Relaxed structures: ZrNi4P2

Films of ZrNi4P2 with (001) faces were cut to different thicknesses. Each has the bulk's composition, and bare surfaces. The in-plane lattice was held at the bulk's, and all atoms relaxed.

ZrNi4P2 (P42/mnm), relaxed in r2SCAN:
{"group": "P4_2/mnm", "cell": {"a": 6.893, "c": 3.548}, "sites": [["Ni", "8i", 0.0843, 0.3344, 0.5], ["P", "4f", 0.2198, 0.7802, 0.5], ["Zr", "2a", 0, 0, 0]]}

ZrNi4P2 (P42/mnm), relaxed in PBEsol:
{"group": "P4_2/mnm", "cell": {"a": 6.852, "c": 3.542}, "sites": [["Ni", "8i", 0.0852, 0.3353, 0.5], ["P", "4f", 0.2195, 0.7805, 0.5], ["Zr", "2a", 0, 0, 0]]}

The (001) surface of ZrNi4P2 (P42/mnm), 3.5 Å film, relaxed in r2SCAN:
14
Lattice="6.8932 0 0 0 6.8932 0 0 0 14.7712" pbc="T T F"
P 5.367 1.526 6.343
P 1.526 5.367 6.343
Ni 2.226 0.528 6.655
Ni 0.528 2.226 6.655
Ni 6.365 4.668 6.655
Ni 4.668 6.365 6.655
Zr 3.447 3.447 6.821
Zr 0 0 7.95
Ni 3.975 1.221 8.116
Ni 5.672 2.919 8.116
Ni 1.221 3.975 8.116
Ni 2.919 5.672 8.116
P 1.92 1.92 8.429
P 4.973 4.973 8.429

The (001) surface of ZrNi4P2 (P42/mnm), 3.5 Å film, relaxed in PBEsol:
14
Lattice="6.8517 0 0 0 6.8517 0 0 0 14.7712" pbc="T T F"
P 5.323 1.528 6.369
P 1.528 5.323 6.369
Ni 2.239 0.541 6.623
Ni 0.541 2.239 6.623
Ni 6.311 4.613 6.623
Ni 4.613 6.311 6.623
Zr 3.426 3.426 6.831
Zr 0 0 7.94
Ni 3.966 1.187 8.148
Ni 5.665 2.885 8.148
Ni 1.187 3.966 8.148
Ni 2.885 5.665 8.148
P 1.897 1.897 8.402
P 4.954 4.954 8.402

The (001) surface of ZrNi4P2 (P42/mnm), 5.3 Å film, relaxed in r2SCAN:
21
Lattice="6.8932 0 0 0 6.8932 0 0 0 16.5424" pbc="T T F"
P 5.342 1.552 6.414
P 1.552 5.342 6.414
Zr 3.447 3.447 6.617
Ni 2.288 0.53 6.653
Ni 0.53 2.288 6.653
Ni 6.363 4.605 6.653
Ni 4.605 6.363 6.653
Zr 0 0 8.271
Ni 4.028 1.182 8.271
P 1.969 1.969 8.271
Ni 5.711 2.865 8.271
Ni 1.182 4.028 8.271
P 4.924 4.924 8.271
Ni 2.865 5.711 8.271
Ni 2.288 0.53 9.889
Ni 0.53 2.288 9.889
Zr 3.447 3.447 9.925
Ni 6.363 4.605 9.889
Ni 4.605 6.363 9.889
P 5.342 1.552 10.129
P 1.552 5.342 10.129

The (001) surface of ZrNi4P2 (P42/mnm), 5.3 Å film, relaxed in PBEsol:
21
Lattice="6.8517 0 0 0 6.8517 0 0 0 16.5424" pbc="T T F"
P 5.313 1.538 6.419
P 1.538 5.313 6.419
Ni 2.289 0.541 6.633
Ni 0.541 2.289 6.633
Zr 3.426 3.426 6.625
Ni 6.311 4.563 6.633
Ni 4.563 6.311 6.633
Zr 0 0 8.271
Ni 4.016 1.159 8.271
P 1.954 1.954 8.271
Ni 5.693 2.836 8.271
Ni 1.159 4.016 8.271
P 4.898 4.898 8.271
Ni 2.836 5.693 8.271
Ni 2.289 0.541 9.91
Ni 0.541 2.289 9.91
Zr 3.426 3.426 9.917
Ni 6.311 4.563 9.91
Ni 4.563 6.311 9.91
P 5.313 1.538 10.123
P 1.538 5.313 10.123

The (001) surface of ZrNi4P2 (P42/mnm), 7.1 Å film, relaxed in r2SCAN:
28
Lattice="6.8932 0 0 0 6.8932 0 0 0 18.3136" pbc="T T F"
P 5.323 1.57 6.428
P 1.57 5.323 6.428
Ni 2.303 0.543 6.64
Ni 0.543 2.303 6.64
Zr 3.447 3.447 6.631
Ni 6.35 4.59 6.64
Ni 4.59 6.35 6.64
Zr 0 0 8.115
Ni 4.031 1.165 8.315
P 1.961 1.961 8.26
Ni 5.728 2.862 8.315
Ni 1.165 4.031 8.315
P 4.932 4.932 8.26
Ni 2.862 5.728 8.315
Ni 2.281 0.585 9.998
Ni 0.585 2.281 9.998
Ni 6.309 4.612 9.998
Ni 4.612 6.309 9.998
P 5.408 1.485 10.053
P 1.485 5.408 10.053
Zr 3.447 3.447 10.199
Zr 0 0 11.682
Ni 3.99 1.144 11.673
Ni 5.75 2.904 11.673
Ni 1.144 3.99 11.673
Ni 2.904 5.75 11.673
P 1.876 1.876 11.885
P 5.017 5.017 11.885

The (001) surface of ZrNi4P2 (P42/mnm), 7.1 Å film, relaxed in PBEsol:
28
Lattice="6.8517 0 0 0 6.8517 0 0 0 18.3136" pbc="T T F"
P 5.297 1.555 6.433
P 1.555 5.297 6.433
Ni 2.298 0.549 6.62
Ni 0.549 2.298 6.62
Zr 3.426 3.426 6.641
Ni 6.303 4.554 6.62
Ni 4.554 6.303 6.62
Zr 0 0 8.154
Ni 4.016 1.143 8.309
P 1.945 1.945 8.259
Ni 5.708 2.836 8.309
Ni 1.143 4.016 8.309
P 4.907 4.907 8.259
Ni 2.836 5.708 8.309
Ni 2.283 0.59 10.004
Ni 0.59 2.283 10.004
Ni 6.262 4.569 10.004
Ni 4.569 6.262 10.004
P 5.37 1.481 10.055
P 1.481 5.37 10.055
Zr 3.426 3.426 10.16
Zr 0 0 11.673
Ni 3.975 1.128 11.694
Ni 5.724 2.877 11.694
Ni 1.128 3.975 11.694
Ni 2.877 5.724 11.694
P 1.871 1.871 11.88
P 4.981 4.981 11.88

The (001) surface of ZrNi4P2 (P42/mnm), 8.9 Å film, relaxed in r2SCAN:
35
Lattice="6.8932 0 0 0 6.8932 0 0 0 20.0849" pbc="T T F"
P 5.332 1.562 6.428
P 1.562 5.332 6.428
Ni 2.294 0.54 6.631
Ni 0.54 2.294 6.631
Zr 3.447 3.447 6.635
Ni 6.353 4.599 6.631
Ni 4.599 6.353 6.631
Zr 0 0 8.157
Ni 4.027 1.159 8.294
P 1.949 1.949 8.266
Ni 5.735 2.867 8.294
Ni 1.159 4.027 8.294
P 4.944 4.944 8.266
Ni 2.867 5.735 8.294
Ni 2.296 0.578 10.042
P 5.384 1.51 10.042
Ni 0.578 2.296 10.042
Zr 3.447 3.447 10.042
Ni 6.315 4.597 10.042
P 1.51 5.384 10.042
Ni 4.597 6.315 10.042
Ni 4.027 1.159 11.79
P 1.949 1.949 11.819
Ni 5.735 2.867 11.79
Ni 1.159 4.027 11.79
P 4.944 4.944 11.819
Ni 2.867 5.735 11.79
Zr 0 0 11.928
Zr 3.447 3.447 13.45
Ni 2.294 0.54 13.454
Ni 0.54 2.294 13.454
Ni 6.353 4.599 13.454
Ni 4.599 6.353 13.454
P 5.332 1.562 13.657
P 1.562 5.332 13.657

The (001) surface of ZrNi4P2 (P42/mnm), 8.9 Å film, relaxed in PBEsol:
35
Lattice="6.8517 0 0 0 6.8517 0 0 0 20.0849" pbc="T T F"
P 5.304 1.548 6.432
P 1.548 5.304 6.432
Ni 2.292 0.546 6.614
Ni 0.546 2.292 6.614
Zr 3.426 3.426 6.647
Ni 6.306 4.559 6.614
Ni 4.559 6.306 6.614
Zr 0 0 8.182
Ni 4.011 1.141 8.293
P 1.933 1.933 8.266
Ni 5.711 2.841 8.293
Ni 1.141 4.011 8.293
P 4.919 4.919 8.266
Ni 2.841 5.711 8.293
Ni 2.292 0.583 10.042
P 5.354 1.498 10.042
Ni 0.583 2.292 10.042
Zr 3.426 3.426 10.042
Ni 6.269 4.56 10.042
P 1.498 5.354 10.042
Ni 4.56 6.269 10.042
Ni 4.011 1.141 11.792
P 1.933 1.933 11.819
Ni 5.711 2.841 11.792
Ni 1.141 4.011 11.792
P 4.919 4.919 11.819
Ni 2.841 5.711 11.792
Zr 0 0 11.902
Zr 3.426 3.426 13.437
Ni 2.292 0.546 13.471
Ni 0.546 2.292 13.471
Ni 6.306 4.559 13.471
Ni 4.559 6.306 13.471
P 5.304 1.548 13.653
P 1.548 5.304 13.653
